Relaxed structures: SiC

Shear strain was applied to SiC between [1-100] and [11-20]. The strain is the decrease of the right angle between them, in hundredths of a radian. Only the atoms relaxed in the strained cells.

SiC (P63mc), +0.75% shear strain between [1-100] and [11-20], relaxed in HSE06 (VASP):
{"group": "P2_1", "cell": {"a": 3.062, "b": 15.071, "c": 3.072, "beta": 119.68}, "sites": [["C", "2a", 0, 0.6256, 0.997], ["C", "2a", 0.3333, 0.9585, 0.6676], ["C", "2a", 0.3333, 0.292, 0.6677], ["Si", "2a", 0, 0.5003, 0.9979], ["Si", "2a", 0.3333, 0.167, 0.6685], ["Si", "2a", 0.3333, 0.8335, 0.6668]]}

SiC (P63mc), +0.75% shear strain between [1-100] and [11-20], relaxed in PBEsol (GPAW):
{"group": "P2_1", "cell": {"a": 3.074, "b": 15.134, "c": 3.084, "beta": 119.68}, "sites": [["C", "2a", 0.0001, 0.6256, 0.9969], ["C", "2a", 0.3333, 0.9585, 0.6677], ["C", "2a", 0.3333, 0.292, 0.6677], ["Si", "2a", 0, 0.5003, 0.9978], ["Si", "2a", 0.3333, 0.167, 0.6686], ["Si", "2a", 0.3333, 0.8335, 0.6668]]}

SiC (P63mc), +0.75% shear strain between [1-100] and [11-20], relaxed in r2SCAN (VASP):
{"group": "P2_1", "cell": {"a": 3.068, "b": 15.103, "c": 3.078, "beta": 119.68}, "sites": [["C", "2a", 0, 0.6256, 0.997], ["C", "2a", 0.3333, 0.9585, 0.6676], ["C", "2a", 0.3333, 0.292, 0.6677], ["Si", "2a", 0, 0.5003, 0.998], ["Si", "2a", 0.3333, 0.167, 0.6685], ["Si", "2a", 0.3333, 0.8335, 0.6667]]}

SiC (P63mc), +1.5% shear strain between [1-100] and [11-20], relaxed in HSE06 (VASP):
{"group": "P2_1", "cell": {"a": 3.052, "b": 15.071, "c": 3.072, "beta": 119.35}, "sites": [["C", "2a", 0.0002, 0.6256, 0.9939], ["C", "2a", 0.3332, 0.9585, 0.6686], ["C", "2a", 0.3333, 0.292, 0.6687], ["Si", "2a", 0.0001, 0.5003, 0.9959], ["Si", "2a", 0.3332, 0.167, 0.6704], ["Si", "2a", 0.3333, 0.8335, 0.6669]]}

SiC (P63mc), +1.5% shear strain between [1-100] and [11-20], relaxed in PBEsol (GPAW):
{"group": "P2_1", "cell": {"a": 3.064, "b": 15.134, "c": 3.084, "beta": 119.35}, "sites": [["C", "2a", 0.0002, 0.6256, 0.9938], ["C", "2a", 0.3332, 0.9585, 0.6686], ["C", "2a", 0.3333, 0.292, 0.6688], ["Si", "2a", 0.0002, 0.5003, 0.9957], ["Si", "2a", 0.3332, 0.167, 0.6704], ["Si", "2a", 0.3333, 0.8335, 0.6669]]}

SiC (P63mc), +2.25% shear strain between [1-100] and [11-20], relaxed in HSE06 (VASP):
{"group": "P2_1", "cell": {"a": 3.042, "b": 15.071, "c": 3.072, "beta": 119.03}, "sites": [["C", "2a", 0.0004, 0.6256, 0.991], ["C", "2a", 0.3331, 0.9585, 0.6695], ["C", "2a", 0.3332, 0.292, 0.6697], ["Si", "2a", 0.0003, 0.5003, 0.9938], ["Si", "2a", 0.3331, 0.167, 0.6722], ["Si", "2a", 0.3333, 0.8335, 0.667]]}

SiC (P63mc), +2.25% shear strain between [1-100] and [11-20], relaxed in PBEsol (GPAW):
{"group": "P2_1", "cell": {"a": 3.054, "b": 15.134, "c": 3.084, "beta": 119.03}, "sites": [["C", "2a", 0.0005, 0.6256, 0.9907], ["C", "2a", 0.3331, 0.9585, 0.6696], ["C", "2a", 0.3332, 0.292, 0.6698], ["Si", "2a", 0.0003, 0.5003, 0.9936], ["Si", "2a", 0.333, 0.167, 0.6723], ["Si", "2a", 0.3333, 0.8335, 0.6671]]}

SiC (P63mc), +2.25% shear strain between [1-100] and [11-20], relaxed in r2SCAN (VASP):
{"group": "P2_1", "cell": {"a": 3.048, "b": 15.103, "c": 3.078, "beta": 119.03}, "sites": [["C", "2a", 0.0004, 0.6256, 0.9911], ["C", "2a", 0.3331, 0.9585, 0.6695], ["C", "2a", 0.3332, 0.292, 0.6697], ["Si", "2a", 0.0003, 0.5003, 0.994], ["Si", "2a", 0.333, 0.167, 0.6722], ["Si", "2a", 0.3333, 0.8335, 0.6669]]}

SiC (P63mc), +2.25% shear strain between [1-100] and [11-20], relaxed in LDA (VASP):
{"group": "P2_1", "cell": {"a": 3.037, "b": 15.049, "c": 3.067, "beta": 119.03}, "sites": [["C", "2a", 0.0004, 0.6256, 0.9907], ["C", "2a", 0.3331, 0.9585, 0.6697], ["C", "2a", 0.3332, 0.292, 0.6698], ["Si", "2a", 0.0003, 0.5003, 0.9935], ["Si", "2a", 0.333, 0.167, 0.6723], ["Si", "2a", 0.3333, 0.8335, 0.6671]]}
